Relaxed structures: In4Bi3

One point defect at a time was put into In4Bi3: Bi-on-In antisite (site 1 of 3); In vacancy (site 2 of 3); C interstitial. The perfect cell has 28 atoms. Its lattice was held, and the atoms relaxed.

In4Bi3 (R-3), relaxed in r2SCAN:
{"group": "R-3", "cell": {"a": 13.026, "c": 8.673}, "sites": [["Bi", "18f", 0.0224, 0.8276, 0.7504], ["In", "3a", 0, 0, 0], ["In", "3b", 0, 0, 0.5], ["In", "18f", 0.0129, 0.5832, 0.7974]]}

In4Bi3 (R-3), relaxed in PBEsol:
{"group": "R-3", "cell": {"a": 12.963, "c": 8.384}, "sites": [["Bi", "18f", 0.0346, 0.835, 0.7476], ["In", "3a", 0, 0, 0], ["In", "3b", 0, 0, 0.5], ["In", "18f", 0.027, 0.5913, 0.8091]]}

A neutral Bi-on-In antisite (site 1 of 3) in In4Bi3 (R-3), 28-atom cell, relaxed in r2SCAN:
{"group": "R-3", "cell": {"a": 13.026, "c": 17.345}, "sites": [["Bi", "3a", 0, 0, 0], ["Bi", "18f", 0.0281, 0.8266, 0.6229], ["Bi", "18f", 0.0283, 0.8324, 0.1287], ["In", "3b", 0, 0, 0.5], ["In", "6c", 0, 0, 0.2555], ["In", "18f", 0.0151, 0.5799, 0.598], ["In", "18f", 0.021, 0.5906, 0.0964]]}

A neutral Bi-on-In antisite (site 1 of 3) in In4Bi3 (R-3), 28-atom cell, relaxed in PBEsol:
{"group": "R-3", "cell": {"a": 12.963, "c": 16.768}, "sites": [["Bi", "3a", 0, 0, 0], ["Bi", "18f", 0.0362, 0.8326, 0.6238], ["Bi", "18f", 0.039, 0.8366, 0.1282], ["In", "3b", 0, 0, 0.5], ["In", "6c", 0, 0, 0.2532], ["In", "18f", 0.0266, 0.5869, 0.5939], ["In", "18f", 0.029, 0.5936, 0.0923]]}

A neutral In vacancy (site 2 of 3) in In4Bi3 (R-3), 28-atom cell, relaxed in r2SCAN:
{"group": "R-3", "cell": {"a": 13.026, "c": 17.345}, "sites": [["Bi", "18f", 0.0022, 0.1846, 0.62], ["Bi", "18f", 0.084, 0.8735, 0.8692], ["In", "3b", 0, 0, 0.5], ["In", "6c", 0, 0, 0.2562], ["In", "18f", 0.0088, 0.4094, 0.6761], ["In", "18f", 0.0245, 0.5508, 0.8552]]}

A neutral In vacancy (site 2 of 3) in In4Bi3 (R-3), 28-atom cell, relaxed in PBEsol:
{"group": "R-3", "cell": {"a": 12.963, "c": 16.768}, "sites": [["Bi", "18f", 0.0173, 0.8296, 0.3757], ["Bi", "18f", 0.0779, 0.863, 0.8749], ["In", "3b", 0, 0, 0.5], ["In", "6c", 0, 0, 0.2451], ["In", "18f", 0.0173, 0.6018, 0.3276], ["In", "18f", 0.0247, 0.561, 0.8455]]}

A neutral C interstitial in In4Bi3 (R-3), 28-atom cell, relaxed in r2SCAN:
29
Lattice="0 -7.5208 -5.7817 6.5132 -3.7604 5.7817 -6.5132 -3.7604 5.7817" pbc="T T T"
In -0.107 -7.657 -1.554
In -2.86 -10.273 -1.372
In 3.921 -8.64 -1.029
In -0.89 -3.798 -1.033
Bi 1.265 -9.64 0.516
Bi -2.484 -7.797 0.614
Bi 0.863 -5.743 0.813
In 2.341 -2.695 1.36
In -1.12 -11.335 1.464
In -5.433 -7.902 1.519
In -2.742 -4.827 1.606
In 3.697 -6.553 1.879
Bi -0.824 -2.242 1.973
Bi 4.927 -9.42 2.162
Bi -4.06 -10.932 2.266
In -0.103 -7.944 2.867
Bi 0.928 -12.758 3.413
Bi 4.366 -3.896 3.372
Bi -5.161 -5.683 3.699
In 1.172 -4.158 3.85
In 2.508 -10.132 4.071
In -3.464 -8.846 4.521
Bi -1.554 -5.687 4.72
Bi 2.441 -7.064 4.881
C -3.585 -6.686 5.02
Bi -0.656 -9.925 5.305
In 0.107 -14.849 5.735
In -0.001 -7.238 6.925
In 3.018 -4.636 6.88

A neutral C interstitial in In4Bi3 (R-3), 28-atom cell, relaxed in PBEsol:
29
Lattice="0 -7.4842 -5.5892 6.4815 -3.7421 5.5892 -6.4815 -3.7421 5.5892" pbc="T T T"
In -0.068 -7.606 -1.494
In -0.984 -3.536 -1.182
Bi 1.546 -9.364 0.582
Bi -2.427 -8.002 0.664
Bi 0.593 -5.509 0.763
In -1.013 -11.062 1.316
In -5.41 -7.902 1.445
In 2.362 -2.75 1.378
In -2.601 -4.921 1.477
In 3.416 -6.66 1.644
Bi -0.783 -2.238 1.911
Bi -4.023 -10.951 2.124
Bi 4.896 -9.404 2.097
In -0.068 -7.861 2.797
Bi 0.847 -12.59 3.366
Bi 4.297 -4.155 3.361
Bi -5.041 -5.562 3.519
In 1.102 -4.046 3.896
In 2.54 -10.072 4.063
In -2.969 -2.874 4.177
In -3.523 -8.825 4.314
In -2.359 -12.42 4.403
Bi -1.516 -5.725 4.6
Bi 2.344 -7.019 4.789
C -3.57 -6.685 4.851
Bi -0.658 -9.84 5.129
In 0.119 -14.776 5.553
In 3.037 -4.58 6.706
In -0.041 -7.214 6.828
